Relaxed structures: Pb8S4Se3Te

One point defect at a time was put into Pb8S4Se3Te: Te-on-S antisite (site 1 of 2); S vacancy (site 2 of 2); Pb vacancy (site 3 of 4). The perfect cell has 32 atoms. Its lattice was held, and the atoms relaxed.

A neutral Te-on-S antisite (site 1 of 2) in Pb8S4Se3Te (P-1), 32-atom cell, relaxed in r2SCAN:
32
Lattice="7.166 2.1642 0.0012 -0.0002 8.6574 0.0001 4.5621 -2.1643 14.7787" pbc="T T T"
Te 7.158 6.491 0.01
Te 7.033 2.167 0.057
Pb 4.981 8.632 0.995
Pb 5.015 4.348 1.167
S 3.144 2.153 1.914
S 3.137 6.501 1.953
Pb 1.337 0.003 2.904
Pb 1.339 4.324 2.873
Se 6.433 8.649 3.697
Se 6.487 4.335 3.791
Pb 4.47 2.14 4.626
Pb 4.483 6.512 4.666
S 2.617 0 5.605
S 2.609 4.33 5.621
Pb 7.884 4.344 6.508
Pb 7.874 8.642 6.472
Se 5.848 2.157 7.318
Se 5.886 6.501 7.385
Pb 3.861 4.325 8.23
Pb 3.857 0.001 8.285
S 9.163 8.654 9.135
S 9.168 4.337 9.17
Pb 7.224 2.142 10.011
Pb 7.28 6.514 10.145
Se 5.4 4.336 11.039
Se 5.291 -0.004 11.058
Pb 10.469 4.445 11.831
Pb 10.457 8.544 11.823
S 8.563 6.495 12.844
Te 8.572 2.168 12.894
Pb 6.597 -0.097 13.821
Pb 6.612 4.428 13.854

A neutral Te-on-S antisite (site 1 of 2) in Pb8S4Se3Te (P-1), 32-atom cell, relaxed in PBEsol:
32
Lattice="7.0772 2.1368 -0.0018 -0.0001 8.5477 0.0005 4.4991 -2.1361 14.5877" pbc="T T T"
Te 7.064 6.403 0.004
Te 6.93 2.145 0.052
Pb 4.904 8.516 0.969
Pb 4.937 4.299 1.155
S 3.092 2.124 1.877
S 3.082 6.42 1.921
Pb 1.312 4.268 2.847
Pb 1.305 0.004 2.867
Se 6.352 8.538 3.645
Se 6.401 4.28 3.746
Pb 4.395 2.117 4.555
Pb 4.411 6.427 4.604
S 2.577 0 5.531
S 2.577 4.274 5.539
Pb 7.791 4.287 6.423
Pb 7.775 8.537 6.373
Se 5.774 2.129 7.215
Se 5.811 6.419 7.293
Pb 3.825 4.271 8.141
Pb 3.817 0.003 8.184
S 9.051 8.544 9.015
S 9.048 4.282 9.054
Pb 7.152 2.113 9.874
Pb 7.206 6.438 10.01
Se 5.219 -0.001 10.919
Se 5.34 4.28 10.888
Pb 10.347 4.391 11.673
Pb 10.334 8.437 11.659
Te 8.468 2.142 12.73
S 8.456 6.411 12.691
Pb 6.521 -0.103 13.655
Pb 6.526 4.379 13.688

A neutral S vacancy (site 2 of 2) in Pb8S4Se3Te (P-1), 32-atom cell, relaxed in r2SCAN:
31
Lattice="7.166 2.1642 0.0012 -0.0002 8.6574 0.0001 4.5621 -2.1643 14.7787" pbc="T T T"
Pb 5.019 4.329 0.985
Pb 5.037 8.661 1.067
S 3.172 6.482 1.946
S 3.184 2.168 1.967
Pb 1.345 -0.011 2.878
Pb 1.361 4.349 2.89
Se 6.429 4.305 3.707
Se 6.427 8.669 3.699
Pb 4.481 2.179 4.636
Pb 4.482 6.489 4.644
S 2.559 -0.035 5.657
S 2.59 4.351 5.651
Pb 7.817 4.32 6.521
Pb 7.939 8.678 6.655
Se 5.826 6.487 7.393
Se 5.82 2.167 7.459
Pb 3.793 4.374 8.243
Pb 3.766 -0.048 8.264
S 9.125 4.315 9.155
Pb 7.283 2.131 10.094
Pb 7.271 6.524 10.111
Se 5.322 -0.003 11.075
Se 5.353 4.332 11.061
Pb 10.396 4.354 11.863
Pb 10.388 8.644 11.88
S 8.579 6.503 12.756
S 8.571 2.158 12.859
Pb 6.72 0.012 13.73
Pb 6.734 4.321 13.733
Te 4.55 6.485 14.734
Te 4.585 2.17 14.773

A neutral S vacancy (site 2 of 2) in Pb8S4Se3Te (P-1), 32-atom cell, relaxed in PBEsol:
31
Lattice="7.0772 2.1368 -0.0018 -0.0001 8.5477 0.0005 4.4991 -2.1361 14.5877" pbc="T T T"
Pb 4.957 4.272 0.964
Pb 4.97 8.549 1.025
S 3.138 2.137 1.897
S 3.137 6.407 1.891
Pb 1.323 -0.005 2.825
Pb 1.334 4.279 2.864
Se 6.356 4.261 3.656
Se 6.375 8.555 3.694
Pb 4.394 2.147 4.598
Pb 4.402 6.404 4.585
S 2.532 -0.018 5.567
S 2.548 4.284 5.563
Pb 7.727 4.255 6.424
Pb 7.775 8.564 6.478
Se 5.761 6.413 7.305
Se 5.725 2.134 7.355
Pb 3.739 -0.046 8.195
Pb 3.742 4.32 8.186
S 9.003 4.27 9.046
Pb 7.212 2.098 9.997
Pb 7.208 6.452 9.991
Se 5.231 -0.002 10.921
Se 5.273 4.277 10.891
Pb 10.278 4.296 11.713
Pb 10.244 8.538 11.671
S 8.475 6.424 12.643
S 8.466 2.133 12.684
Pb 6.647 0.006 13.598
Pb 6.658 4.272 13.583
Te 4.491 6.404 14.533
Te 4.52 2.146 14.581

A neutral Pb vacancy (site 3 of 4) in Pb8S4Se3Te (P-1), 32-atom cell, relaxed in r2SCAN:
31
Lattice="7.166 2.1642 0.0012 -0.0002 8.6574 0.0001 4.5621 -2.1643 14.7787" pbc="T T T"
Te 7.161 6.504 0.009
Pb 5.036 8.674 0.997
Pb 5.021 4.315 1.066
S 3.218 6.46 1.896
S 3.238 2.197 2.01
Pb 1.371 0.006 2.927
Pb 1.357 4.301 2.91
Se 6.513 4.298 3.709
Se 6.493 8.679 3.685
Pb 4.458 2.104 4.711
Pb 4.477 6.533 4.738
S 2.615 -0.082 5.431
S 2.675 4.401 5.57
Pb 7.831 4.287 6.6
Pb 7.87 8.682 6.553
Se 5.946 6.424 7.35
Se 5.945 2.218 7.404
Pb 3.839 4.331 8.286
S 9.02 8.518 9.193
S 9.044 4.487 9.266
Pb 7.242 2.143 10.091
Pb 7.232 6.523 10.087
Se 5.256 0.069 11.107
Se 5.21 4.277 11.087
Pb 10.371 4.302 11.821
Pb 10.38 8.692 11.826
S 8.541 6.497 12.849
S 8.528 2.173 12.869
Pb 6.664 0.008 13.654
Pb 6.704 4.334 13.778
Te 11.705 8.653 14.713

A neutral Pb vacancy (site 3 of 4) in Pb8S4Se3Te (P-1), 32-atom cell, relaxed in PBEsol:
31
Lattice="7.0772 2.1368 -0.0018 -0.0001 8.5477 0.0005 4.4991 -2.1361 14.5877" pbc="T T T"
Te 7.069 6.424 0.008
Pb 4.951 4.259 1.021
Pb 4.95 8.567 0.967
S 3.16 6.383 1.881
S 3.169 2.161 1.956
Pb 1.348 0.01 2.879
Pb 1.328 4.251 2.877
Se 6.404 8.561 3.644
Se 6.406 4.251 3.665
Pb 4.394 2.088 4.65
Pb 4.418 6.451 4.665
S 2.563 -0.061 5.39
S 2.616 4.324 5.508
Pb 7.748 4.227 6.496
Pb 7.767 8.574 6.45
Se 5.843 2.174 7.305
Se 5.859 6.348 7.258
Pb 3.804 4.273 8.181
S 8.935 4.413 9.136
S 8.928 8.427 9.071
Pb 7.181 2.118 9.959
Pb 7.136 6.443 9.966
Se 5.159 4.23 10.945
Se 5.194 0.065 10.957
Pb 10.245 4.249 11.671
Pb 10.263 8.589 11.655
S 8.431 2.147 12.705
S 8.448 6.413 12.692
Pb 6.592 0.006 13.508
Pb 6.63 4.28 13.607
Te 11.555 8.541 14.528
